Orthorhombic HfAl2Ta6C6 from first principles

HfAl2Ta6C6 was derived from HfTa2C2 (Immm) by replacing 66.7% of the Hf by V in an ordered pattern, then replacing V by Al.

Method
VASP relaxed the cell in r2SCAN, with PBE PAW potentials (C, Al, Hf_pv, Ta_pv), a 520 eV cutoff, Gaussian smearing of 0.1 eV. A copy was also relaxed with PBEsol (VASP) and the machine-learned potential PET-MAD-S 1.6.

Computing times, on virtual CPUs of a shared Intel Xeon server
Method | k-points | One run
r2SCAN (VASP) | 8×8×8 | not given
r2SCAN (GPAW) | 8×8×8 | 16 min on 8 CPUs
PBEsol (VASP) | 8×8×8 | not given
OFR2 (VASP) | 8×8×8 | not given
PET-MAD-S 1.6 | n/a | under 1 s on 1 CPU
One run is the wall time to compute the 15-atom cell from scratch, at fixed geometry with those k-points, plus any analysis of its bands, orbitals and charges, which differs between methods.

The formation energy's elemental references include diamond-cubic C. The density of states is a broadened average over interpolated bands, and can be 20% or more from the value at the Fermi level itself.

Structure
data_HfAl2Ta6C6
_symmetry_space_group_name_H-M 'Immm'
_symmetry_Int_Tables_number 71
_cell_length_a 4.355
_cell_length_b 9.297
_cell_length_c 9.497
_cell_angle_alpha 90
_cell_angle_beta 90
_cell_angle_gamma 90
loop_
_atom_site_label
_atom_site_fract_x
_atom_site_fract_y
_atom_site_fract_z
C1 0 0.1675 0.1711
C2 0 0.1571 0.5
Al1 0 0 0.3321
Hf1 0 0 0
Ta1 0 0.3327 0
Ta2 0 0.3199 0.3361

Stability
At 0 K, PET-MAD-S 1.6 finds no imaginary vibration in a supercell of 30 atoms.

Properties
Method | Formation energy (eV/atom) | Volume per atom (Å³) | Bulk modulus (GPa) | Density of states within 0.4 eV of E_F (states/eV per atom)
r2SCAN | −0.432 | 12.82 | n/a | 0.36
PBEsol | −0.382 | 12.65 | n/a | 0.39
PET-MAD-S 1.6 | −0.480 | 12.83 | 234 | n/a

It has no band gap in r2SCAN, and the states at the Fermi level are mainly Ta d.